Relaxed structures: Rb2SnO2

One point defect at a time was put into Rb2SnO2: O vacancy (4-fold site); Rb vacancy (4-fold site). The perfect cell has 40 atoms. Its lattice was held, and the atoms relaxed.

A neutral O vacancy (4-fold site) in Rb2SnO2 (P212121), 40-atom cell, relaxed in PBE:
39
Lattice="5.8959 -7.6474 0 5.8959 7.6474 0 -5.8959 0 11.4786" pbc="T T T"
O 3.931 -5.329 0.56
Sn 5.943 -4.685 0.61
Sn 5.646 2.879 0.59
O 2.93 -0.576 0.797
O 8.788 -0.621 0.756
Rb 5.901 -0.842 0.913
Rb 5.9 6.812 0.896
Rb 2.974 -2.651 2.802
Rb 8.806 1.208 2.927
Rb 3.018 5.064 2.853
Rb 2.936 1.111 3.028
Rb 0.026 3.007 4.811
Rb 5.919 2.991 4.795
O 3.022 -4.437 4.977
O 3.014 3.178 4.981
Sn 5.908 -0.859 5.105
Sn 0.033 -0.83 5.081
O 2.046 -1.469 5.196
O 7.909 -1.518 5.249
O -0.918 -2.337 6.226
O 4.971 -2.333 6.3
Sn 2.961 -2.974 6.381
Sn 2.982 4.636 6.395
O 0.07 0.629 6.488
O 5.95 0.628 6.482
Rb 2.965 -6.828 6.65
Rb 2.965 0.816 6.718
Rb -0.01 -4.993 8.511
Rb -0.038 2.65 8.529
Rb -0.091 -1.177 8.667
Rb 5.993 -1.149 8.686
Rb 2.892 -2.904 10.467
Rb -3.023 -3.026 10.634
O -0.057 -3.203 10.708
O -0.172 4.431 10.745
Sn -2.893 0.878 10.837
O 0.948 -6.176 10.891
Sn 2.95 0.861 10.851
O 0.948 1.52 10.954

A neutral Rb vacancy (4-fold site) in Rb2SnO2 (P212121), 40-atom cell, relaxed in PBE:
39
Lattice="5.8959 -7.6474 0 5.8959 7.6474 0 -5.8959 0 11.4786" pbc="T T T"
O 3.843 -5.282 0.467
O 3.846 2.302 0.472
Sn 5.857 2.948 0.497
Sn 5.858 -4.679 0.584
O 2.841 -0.641 0.79
O 8.765 -0.592 0.838
Rb 5.855 -0.756 0.986
Rb 5.863 6.708 0.957
Rb 3.161 -2.644 2.876
Rb 2.692 5.004 2.879
Rb 3.355 -6.375 3.042
Rb 2.599 1.292 2.958
Rb 5.944 2.9 4.654
O 3.171 3.177 4.924
O 2.884 -4.449 5.017
O 2.045 -1.484 5.223
Sn 0.022 -0.92 5.194
Sn 5.966 -0.941 5.191
O 2.083 6.124 5.401
Sn 2.944 -2.989 6.391
O -0.844 -2.446 6.362
O 4.914 -2.288 6.404
Sn 3.053 4.545 6.388
O 5.974 0.621 6.474
O 0.056 0.507 6.596
Rb 2.959 0.828 6.62
Rb 3.01 -6.789 6.671
Rb 0.021 2.862 8.06
Rb 0.01 -4.885 8.416
Rb -0.005 -1.046 8.82
Rb 5.889 -1.037 8.763
Rb -2.989 -3.003 10.527
Rb 2.924 -2.994 10.547
O -0.092 4.44 10.611
O -0.056 -3.177 10.714
Sn -3.012 0.797 10.84
O 0.905 1.448 10.834
O 0.88 -6.198 10.91
Sn 2.913 0.817 10.859
